Relaxed structures: Ag2ZnSnS4

In Ag2ZnSnS4, one Sn atom in 4 was replaced by P, Ru or Pd. All runs used one cell of 32 atoms, in which the atoms and the lattice relaxed.

P substituting for Sn in Ag2ZnSnS4 (I-42m), 1 in 4, relaxed in r2SCAN:
{"group": "I-4m2", "cell": {"a": 7.705, "c": 24.213}, "sites": [["Ag", "16j", 0.2324, 0.2551, 0.3729], ["P", "2c", 0, 0.5, 0.25], ["S", "8i", 0, 0.2477, 0.8097], ["S", "8i", 0, 0.2523, 0.5598], ["S", "8i", 0, 0.2593, 0.0566], ["S", "8i", 0, 0.2609, 0.2992], ["Sn", "2a", 0, 0, 0], ["Sn", "2b", 0, 0, 0.5], ["Sn", "2d", 0, 0.5, 0.75], ["Zn", "4e", 0, 0, 0.2459], ["Zn", "4f", 0, 0.5, 0.5032]]}

P substituting for Sn in Ag2ZnSnS4 (I-42m), 1 in 4, relaxed in PBEsol:
{"group": "I-4m2", "cell": {"a": 7.7, "c": 23.529}, "sites": [["Ag", "16j", 0.234, 0.2564, 0.3727], ["P", "2c", 0, 0.5, 0.25], ["S", "8i", 0, 0.2458, 0.8112], ["S", "8i", 0, 0.2529, 0.562], ["S", "8i", 0, 0.2604, 0.3003], ["S", "8i", 0, 0.2619, 0.0576], ["Sn", "2a", 0, 0, 0], ["Sn", "2b", 0, 0, 0.5], ["Sn", "2d", 0, 0.5, 0.75], ["Zn", "4e", 0, 0, 0.2459], ["Zn", "4f", 0, 0.5, 0.5042]]}

Ru substituting for Sn in Ag2ZnSnS4 (I-42m), 1 in 4, relaxed in r2SCAN:
{"group": "I-4m2", "cell": {"a": 7.707, "c": 24.178}, "sites": [["Ag", "16j", 0.2372, 0.2484, 0.3727], ["Ru", "2c", 0, 0.5, 0.25], ["S", "8i", 0, 0.2451, 0.8085], ["S", "8i", 0, 0.2545, 0.5586], ["S", "8i", 0, 0.2572, 0.0578], ["S", "8i", 0, 0.2596, 0.3022], ["Sn", "2a", 0, 0, 0], ["Sn", "2b", 0, 0, 0.5], ["Sn", "2d", 0, 0.5, 0.75], ["Zn", "4e", 0, 0, 0.2494], ["Zn", "4f", 0, 0.5, 0.5006]]}

Ru substituting for Sn in Ag2ZnSnS4 (I-42m), 1 in 4, relaxed in PBEsol:
{"group": "I-4m2", "cell": {"a": 7.688, "c": 23.574}, "sites": [["Ag", "16j", 0.2391, 0.2493, 0.3726], ["Ru", "2c", 0, 0.5, 0.25], ["S", "8i", 0, 0.242, 0.8097], ["S", "8i", 0, 0.256, 0.5606], ["S", "8i", 0, 0.26, 0.0592], ["S", "8i", 0, 0.2612, 0.3034], ["Sn", "2a", 0, 0, 0], ["Sn", "2b", 0, 0, 0.5], ["Sn", "2d", 0, 0.5, 0.75], ["Zn", "4e", 0, 0, 0.2505], ["Zn", "4f", 0, 0.5, 0.5011]]}

Ru substituting for Sn in Ag2ZnSnS4 (I-42m), 1 in 4, relaxed in HSE06:
{"group": "I-4m2", "cell": {"a": 7.752, "c": 24.248}, "sites": [["Ag", "16j", 0.2402, 0.2506, 0.373], ["Ru", "2c", 0, 0.5, 0.25], ["S", "8i", 0, 0.2471, 0.8078], ["S", "8i", 0, 0.2516, 0.5585], ["S", "8i", 0, 0.2556, 0.0569], ["S", "8i", 0, 0.2622, 0.3022], ["Sn", "2a", 0, 0, 0], ["Sn", "2b", 0, 0, 0.5], ["Sn", "2d", 0, 0.5, 0.75], ["Zn", "4e", 0, 0, 0.2493], ["Zn", "4f", 0, 0.5, 0.5014]]}

Pd substituting for Sn in Ag2ZnSnS4 (I-42m), 1 in 4, spin-polarized, relaxed in r2SCAN:
{"group": "I-4m2", "cell": {"a": 7.805, "c": 23.54}, "sites": [["Ag", "16j", 0.219, 0.2475, 0.3707], ["Pd", "2c", 0, 0.5, 0.25], ["S", "8i", 0, 0.2384, 0.2962], ["S", "8i", 0, 0.2533, 0.8137], ["S", "8i", 0, 0.2539, 0.5589], ["S", "8i", 0, 0.2567, 0.0592], ["Sn", "2a", 0, 0, 0], ["Sn", "2b", 0, 0, 0.5], ["Sn", "2d", 0, 0.5, 0.75], ["Zn", "4e", 0, 0, 0.2407], ["Zn", "4f", 0, 0.5, 0.5003]]}

Pd substituting for Sn in Ag2ZnSnS4 (I-42m), 1 in 4, spin-polarized, relaxed in PBEsol:
{"group": "I-4m2", "cell": {"a": 7.778, "c": 23.03}, "sites": [["Ag", "16j", 0.2249, 0.2477, 0.3709], ["Pd", "2c", 0, 0.5, 0.25], ["S", "8i", 0, 0.2414, 0.2984], ["S", "8i", 0, 0.2492, 0.8139], ["S", "8i", 0, 0.2556, 0.5605], ["S", "8i", 0, 0.2587, 0.0607], ["Sn", "2a", 0, 0, 0], ["Sn", "2b", 0, 0, 0.5], ["Sn", "2d", 0, 0.5, 0.75], ["Zn", "4e", 0, 0, 0.2435], ["Zn", "4f", 0, 0.5, 0.5003]]}
